Crystal record: Hf2ZrSnS8 (P1)

Hf2ZrSnS8 was derived from Hf2ZrSnS8 (C2/m; itself made from HfS2 by substitution) by rearranging the Zr and Hf atoms into a pattern of space group P1.

How was it computed?
Structure relaxed by r2SCAN+D3(BJ) in the program VASP. Also run on that structure: the hybrid HSE06+D3(BJ) (VASP).

Computing times, on virtual CPUs of a shared Intel Xeon server
Method | k-points | One run
r2SCAN+D3(BJ) (VASP) | 3×3×2 | not given
r2SCAN+D3(BJ) (GPAW) | 3×3×2 | 54 min on 8 CPUs
PBE0 (VASP) | 2×2×1 | not given
HSE06+D3(BJ) (VASP) | 2×2×1 | not given
One run is the wall time to compute the 24-atom cell from scratch, at fixed geometry with those k-points, plus any analysis of its bands, orbitals and charges, which differs between methods.

The formation energy's elemental references include the S8 molecule.

Where are the atoms?
Triclinic, P1 (No. 1), with a = 6.954 Å, b = 7.279 Å, c = 11.287 Å, α = 99.3°, β = 90.7°, γ = 105.2°
S (0.644, 0.384, 0.8942), (0.643, 0.884, 0.8938), (0.356, 0.612, 0.1043), (0.355, 0.118, 0.1038), (0.902, 0.762, 0.1454), (0.905, 0.263, 0.1468), (0.607, 0.994, 0.3577), (0.604, 0.488, 0.3560), (0.157, 0.140, 0.3938), (0.154, 0.635, 0.3921), (0.847, 0.864, 0.6092), (0.844, 0.363, 0.6075), (0.396, 0.013, 0.6442), (0.397, 0.508, 0.6446), (0.094, 0.237, 0.8533), (0.095, 0.737, 0.8537)
Zr (0.500, 0.750, 0.5004), (0.264, 0.878, 0.2483)
Hf (0.500, 0.250, 0.5004), (0.262, 0.378, 0.2498), (0.738, 0.123, 0.7505), (0.738, 0.622, 0.7506)
Sn (0.998, 0.999, 0.9995), (0.999, 0.500, 0.0001)

What does the calculation predict?
Band gap (eV): r2SCAN+D3(BJ) gives 0.98, HSE06+D3(BJ) gives 1.47
Formation energy (eV/atom): r2SCAN+D3(BJ) gives −1.531
Volume per atom (Å³): r2SCAN+D3(BJ) gives 22.64
Harmonic-mean hole mass (m_e): r2SCAN+D3(BJ) gives 0.82

In r2SCAN+D3(BJ) the gap is indirect; the valence edge is mainly S p; the conduction edge is mainly Hf d, S p, Sn s and Zr d. PBE0 typically makes a semiconductor's gap 0.5 eV too wide. The hybrid PBE0 in the program VASP disagrees on the band gap, giving 2.16 eV. Local-orbital LDA in the program SIESTA disagrees on the band gap, giving 0.47 eV.